K2MnFeC6N6 (Fm-3m)

This crystal was built from Cs2MnFeC6N6 (Fm-3m) by replacing Cs by K.

How was it computed?
Structure relaxed by r2SCAN in our DFT code. Also run on that structure: the hybrid HSE06 (VASP). Relaxed separately: PBEsol (our DFT code) and the machine-learned potential SevenNet-0.

Computing times, on virtual CPUs of a shared Intel Xeon server
Method | k-points | One run
r2SCAN (our DFT code) | 6×6×6 | 2.3 min on 1 CPU
PBEsol (our DFT code) | 6×6×6 | 58 s on 1 CPU
mBEEF (VASP) | 6×6×6 | not given
r2SCAN (our DFT code, second run) | 6×6×6 | 2.9 min on 2 CPUs
HSE06 (VASP) | 3×3×3 | not given
SevenNet-0 | n/a | under 1 s on 1 CPU
PBEsol+DMFT (w2dynamics) | 6×6×6 | not given
One run is the wall time to compute the 16-atom cell from scratch, at fixed geometry with those k-points, plus any analysis of its bands, orbitals and charges, which differs between methods. DMFT's k-points and times are for primitive cells, which can have fewer atoms, and one run covers its bands and all the iterations of its loop.

The formation energy's elemental references include diamond-cubic C and antiferromagnetic fcc Mn. The density of states is a broadened average over interpolated bands, and can be 20% or more from the value at the Fermi level itself. The spins were started parallel, and another order may lie lower.

Where are the atoms?
The crystal is cubic, Fm-3m (No. 225), with a = 10.447 Å. Its sites are C 24e (0, 0, 0.3210); N 24e (0, 0, 0.2092); Mn 4a (0, 0, 0); Fe 4b (0, 0, 1/2); K 8c (1/4, 1/4, 1/4).

What does the calculation predict?
Property | r2SCAN | HSE06 | PBEsol | SevenNet-0
Band gap (eV) | 2.87 | 4.52 | 0.00 | n/a
Formation energy (eV/atom) | −0.244 | n/a | −0.129 | −0.215
Spin moment per atom (μB) | 0.31 | 0.31 | 0.06 | n/a
Volume per atom (Å³) | 17.81 | n/a | 15.07 | 15.71
Bulk modulus (GPa) | n/a | n/a | n/a | 79
Density of states within 0.4 eV of E_F (states/eV per atom) | n/a | n/a | 0.27 | n/a

In r2SCAN the valence edge is mainly Mn d; the conduction edge is mainly Mn d and C p. The hybrid HISS in our DFT code has no result, as its electronic state failed the program's own checks. The hybrid HSE06 in our DFT code has no result, as its electronic state failed the program's own checks. Dynamical mean-field theory (PBEsol+DMFT in w2dynamics; U = 6.8 eV and J = 0.76 eV on Mn d; a static U of 6 eV on N p) describes the paramagnet at 600 K. Such results depend on U and J, and a gap is typically 0.6 eV off. The paramagnet is an insulator, whose states are 12% Mn d just below the gap and 14% just above. It has a gap of about 3.8 eV and unscreened d moments of up to 4.7 μB.

What is known of its stability?
At 0 K, r2SCAN finds a vibration that is very soft or unstable.